Monoclinic PdCu2Sn4 from first principles

PdCu2Sn4 was derived from NiCu2Sn4 (C2/m) by replacing Ni by Ag, then replacing Ag by Pd.

How was it computed?
We optimised the atoms and lattice with plane-wave r2SCAN in our DFT code, keeping the symmetry. For comparison we relaxed it with the hybrid HSE06 (our DFT code), PBEsol (our DFT code) and the machine-learned potential PET-OMAD-S.

Computing times, on virtual CPUs of a shared AMD EPYC server
Method | k-points | One run
r2SCAN (our DFT code) | 9×9×7 | 2.4 min on 1 CPU
r2SCAN (VASP) | 9×9×7 | not given
PBEsol (our DFT code) | 9×9×7 | 78 s on 1 CPU
r2SCAN+SOC (our DFT code) | 9×9×7 | 92 s on 4 CPUs
HSE06 (our DFT code) | 7×7×6 | 64 s on 6 CPUs
HISS (our DFT code) | 7×7×6 | 66 s on 6 CPUs
PET-OMAD-S | n/a | under 1 s on 1 CPU
One run is the wall time to compute the 7-atom cell from scratch, at fixed geometry with those k-points, plus any analysis of its bands, orbitals and charges, which differs between methods.

HSE06 tends to make a metal's bands too wide and its moments too large, so a GGA is often nearer to measurement. The density of states is a broadened average over interpolated bands, and can be 20% or more from the value at the Fermi level itself.

What does the calculation predict?
Property | Method and value
Formation energy (eV/atom) | r2SCAN gives −0.103, HSE06 gives −0.188, PBEsol gives −0.196, PET-OMAD-S gives −0.203
Volume per atom (Å³) | r2SCAN gives 19.98, HSE06 gives 20.12, PBEsol gives 19.59, PET-OMAD-S gives 19.51
Bulk modulus (GPa) | PBEsol gives 92, PET-OMAD-S gives 85
Density of states at E_F (states/eV per atom) | r2SCAN gives 0.33, HSE06 gives 0.29, PBEsol gives 0.35
Shear modulus (GPa) | PBEsol gives 33, PET-OMAD-S gives 30
Debye temperature from elasticity (K) | PBEsol gives 243, PET-OMAD-S gives 232
Highest phonon at Γ (cm⁻¹) | PBEsol gives 197, PET-OMAD-S gives 195

It has no band gap in r2SCAN. It has none in HSE06 or HISS either.

What is known of its stability?
At 0 K, PBEsol finds no imaginary vibration at the zone centre.

Where are the atoms?
Monoclinic, C2/m (No. 12), with a = 12.677 Å, b = 4.228 Å, c = 5.421 Å, β = 105.7°
Pd 2a (0, 0, 0)
Cu 4i (0.2183, 0, 0.350)
Sn 4i (0.1766, 0, 0.822), 4i (0.5677, 0, 0.318)